Zr5TiSn2 (I4/mmm)

Zr5TiSn2 was derived from Ti3Sn (Pm-3m) by replacing 83.3% of the Ti by Zr in an ordered pattern.

How was it computed?
Structure relaxed by r2SCAN in our DFT code. Relaxed separately: the hybrid HSE06 (our DFT code) and PBEsol (our DFT code).

Computing times, on virtual CPUs of a shared AMD EPYC server
Method | k-points | One run
r2SCAN (our DFT code) | 9×9×9 | 94 s on 1 CPU
PBEsol (our DFT code) | 9×9×9 | 68 s on 1 CPU
r2SCAN (our DFT code, second run) | 9×9×9 | 1.9 min on 1 CPU
OFR2 (VASP) | 9×9×9 | not given
HSE06 (our DFT code) | 7×7×7 | 63 s on 8 CPUs
HISS (our DFT code) | 7×7×7 | 47 s on 8 CPUs
PBEsol+DMFT (w2dynamics) | 8×8×8 | not given
One run is the wall time to compute the 8-atom cell from scratch, at fixed geometry with those k-points, plus any analysis of its bands, orbitals and charges, which differs between methods. DMFT's k-points and times are for primitive cells, which can have fewer atoms, and one run covers its bands and all the iterations of its loop.

HSE06 tends to make a metal's bands too wide and its moments too large, so a GGA is often nearer to measurement. The density of states is a broadened average over interpolated bands, and can be 20% or more from the value at the Fermi level itself.

Where are the atoms?
The crystal is tetragonal (I4/mmm). Its primitive cell in extended XYZ format, in Å:
8
Lattice="0 4.4132 4.4365 0 -4.4132 4.4365 4.4132 0 4.4365" pbc="T T T"
Zr 0 2.207 2.218
Zr 0 -2.207 2.218
Zr 2.207 0 2.218
Zr 2.207 0 6.655
Zr 2.207 2.207 4.437
Ti 2.207 -2.207 4.437
Sn 0 0 0
Sn 0 0 4.437

What does the calculation predict?
Property | r2SCAN | HSE06 | PBEsol
Formation energy (eV/atom) | −0.368 | −0.351 | −0.391
Volume per atom (Å³) | 21.60 | 21.49 | 20.83
Bulk modulus (GPa) | n/a | 108 | 110
Density of states within 0.4 eV of E_F (states/eV per atom) | 1.17 | 0.91 | 1.26
Shear modulus (GPa) | n/a | 50 | 32
Debye temperature from elasticity (K) | n/a | 315 | 252

It has no band gap in r2SCAN, and the states at the Fermi level are mainly Zr d and Ti d. It has none in HSE06 or HISS either. Dynamical mean-field theory (PBEsol+DMFT in w2dynamics; U = 3.7 eV and J = 0.57 eV on Ti d) describes the paramagnet at 600 K. Such results depend on U and J. The paramagnet is a Fermi liquid. It has a mass enhancement of 1.1 and no large unscreened d moment.

What is known of its stability?
At 0 K, r2SCAN finds no imaginary vibration at the zone centre, though the hybrid HISS in our DFT code finds a vibration that is very soft or unstable. Its r2SCAN energy of mixing from Ti3Sn and Zr3Sn in the Pm-3m structure is +20 meV/atom.